Tetragonal Mg4CuO5 from first principles

Mg4CuO5 was derived from Mg4ZnO5 (I4/m; itself made from MgO by substitution) by replacing Zn by Cu.

Method
The geometry is from PBE (our DFT code, 420 eV cutoff) under symmetry constraints. Single-point runs followed with PBE+D3(BJ) (VASP). Values from the machine-learned potential MACE-MPA-0 and r2SCAN (our DFT code) follow a separate relaxation.

Computing times, on virtual CPUs of a shared Intel Xeon (Granite Rapids) server
Method | k-points | One run
PBE (our DFT code) | 8×8×8 | 3.7 min on 2 CPUs
r2SCAN (our DFT code) | 8×8×8 | 2.7 min on 2 CPUs
HSEsol (our DFT code) | 4×4×4 | 5.8 min on 2 CPUs
MACE-MPA-0 | n/a | under 1 s on 1 CPU
One run is the wall time to compute the 10-atom cell from scratch, at fixed geometry with those k-points, plus any analysis of its bands, orbitals and charges, which differs between methods.

The density of states is a broadened average over interpolated bands, and can be 20% or more from the value at the Fermi level itself. PBE often misses the gap of magnetic compounds like this one. Bulk Mg4CuO5 was computed with parallel spins. At its relaxed geometry under PBE, the lower of two antiparallel starts ends within 15 meV per magnetic atom, so the true order is left open.

Structure
The crystal is tetragonal (I4/m). Its primitive cell in POSCAR format:
Mg4CuO5
1.0
-3.3732 3.3732 2.1174
3.3732 -3.3732 2.1174
3.3732 3.3732 -2.1174
O Mg Cu
5 4 1
Direct
0.1952 0.3976 0.5928
0.8048 0.6024 0.4072
0.3976 0.8048 0.2024
0 0 0
0.6024 0.1952 0.7976
0.8966 0.2995 0.1961
0.1034 0.7005 0.8039
0.7005 0.8966 0.5971
0.2995 0.1034 0.4029
0.5 0.5 0

Properties
Property | PBE | MACE-MPA-0 | r2SCAN | PBE+D3(BJ)
Formation energy (eV/atom) | −2.206 | −2.358 | −2.479 | n/a
Spin moment per atom (μB) | 0.10 | n/a | 0.10 | 0.07
Volume per atom (Å³) | 9.64 | 9.65 | 9.30 | n/a
Bulk modulus (GPa) | n/a | 156 | n/a | n/a
Density of states at E_F (states/eV per atom) | 0.48 | n/a | 0.44 | 0.56

It has no band gap in PBE, and the states at the Fermi level are mainly Cu d and O p.

Stability
At 0 K, MACE-MPA-0 finds it unstable, with imaginary vibration in a supercell of 80 atoms (down to 73i cm⁻¹).